Crystal record: Ta3WTiC5 (Imm2)

This crystal was modelled from Ta3WVC5 (Imm2; itself made from TaC by substitution) by replacing V by Ti.

Structure relaxed by PBEsol in the program VASP. Relaxed separately: the machine-learned potential PET-MAD-S 1.6.

Computing times, on virtual CPUs of a shared server
Method | k-points | One run
PBEsol (VASP) | 10×10×10 | 3.1 min on 4 CPUs
PET-MAD-S 1.6 | n/a | under 1 s on 1 CPU
One run is the wall time to compute the 10-atom cell from scratch, at fixed geometry with those k-points, plus any analysis of its bands, orbitals and charges, which differs between methods.

The density of states is a broadened average over interpolated bands, and can be 20% or more from the value at the Fermi level itself. The formation energy's elemental references include diamond-cubic C.

{"space_group": "Imm2 (No. 44)", "abc_angstrom": [3.103, 4.397, 15.567], "angles": [90, 90, 90], "sites": [["C", "2b", 0.5, 0, 0.2983], ["C", "2b", 0, 0.5, 0.1997], ["C", "2b", 0.5, 0, 0.1009], ["C", "2b", 0, 0.5, 0], ["C", "2b", 0, 0.5, 0.4011], ["Ti", "2a", 0, 0, 0.1995], ["Ta", "2a", 0, 0, 0.3997], ["Ta", "2a", 0, 0, 0.7987], ["Ta", "2a", 0, 0, 0.6007], ["W", "2a", 0, 0, 0.0013]]}

At 0 K, PET-MAD-S 1.6 finds it unstable, with imaginary vibration at the zone centre (down to 58i cm⁻¹).

Property | PBEsol | PET-MAD-S 1.6
Formation energy (eV/atom) | −0.587 | −0.638
Volume per atom (Å³) | 10.62 | 10.75
Density of states at E_F (states/eV per atom) | 0.34 | n/a

It has no band gap in PBEsol, and the states at the Fermi level are mainly Ta d and W d.